Crystal record: CsCdAs (P4/nmm)

This crystal was built from KCdAs (P4/nmm) by replacing K by Cs.

The geometry is from PBEsol (Quantum ESPRESSO, 45 Ry cutoff) under symmetry constraints. Single-point runs followed with G0W0@HSE06 (VASP). Values from the machine-learned potential SevenNet-0 and r2SCAN (VASP) follow a separate relaxation.

Computing times, on virtual CPUs of a shared Intel Xeon server
Method | k-points | One run
PBEsol (Quantum ESPRESSO) | 6×6×4 | 2.3 min on 2 CPUs
r2SCAN (VASP) | 6×6×4 | not given
MGGAC (VASP) | 6×6×4 | not given
TPSSh (VASP) | 3×3×2 | not given
HSE06 (VASP) | 3×3×2 | not given
G0W0@HSE06 (VASP) | 3×3×2 | not given
evGW0@r2SCAN (VASP) | 3×3×2 | not given
SevenNet-0 | n/a | under 1 s on 1 CPU
One run is the wall time to compute the 6-atom cell from scratch, at fixed geometry with those k-points, plus any analysis of its bands, orbitals and charges, which differs between methods.

The G0W0@HSE06 gap is rough, as its basis and k-mesh aren't fully converged.

{"space_group": "P4/nmm (No. 129, origin choice 1)", "abc_angstrom": [4.608, 4.608, 8.646], "angles": [90, 90, 90], "sites": [["Cs", "2c", 0.5, 0, 0.3483], ["As", "2c", 0, 0.5, 0.1838], ["Cd", "2a", 0, 0, 0]]}

Property | Method and value
Band gap (eV) | PBEsol gives 0.14, G0W0@HSE06 gives 0.98, r2SCAN gives 0.47
Formation energy (eV/atom) | PBEsol gives −0.427, SevenNet-0 gives −0.429, r2SCAN gives −0.548
Volume per atom (Å³) | PBEsol gives 30.59, SevenNet-0 gives 34.24, r2SCAN gives 31.99
Bulk modulus (GPa) | PBEsol gives 21
Harmonic-mean electron mass (m_e) | r2SCAN gives 0.233
Harmonic-mean hole mass (m_e) | r2SCAN gives 0.46
Shear modulus (GPa) | PBEsol gives 14
Debye temperature from elasticity (K) | PBEsol gives 164
Highest TO phonon at Γ (cm⁻¹) | PBEsol gives 169, SevenNet-0 gives 125

The self-consistent evGW0@r2SCAN in the program VASP gives a band gap of 0.82 eV.

At 0 K, PBEsol finds no imaginary vibration at the zone centre, though SevenNet-0 finds almost no stiffness against one strain.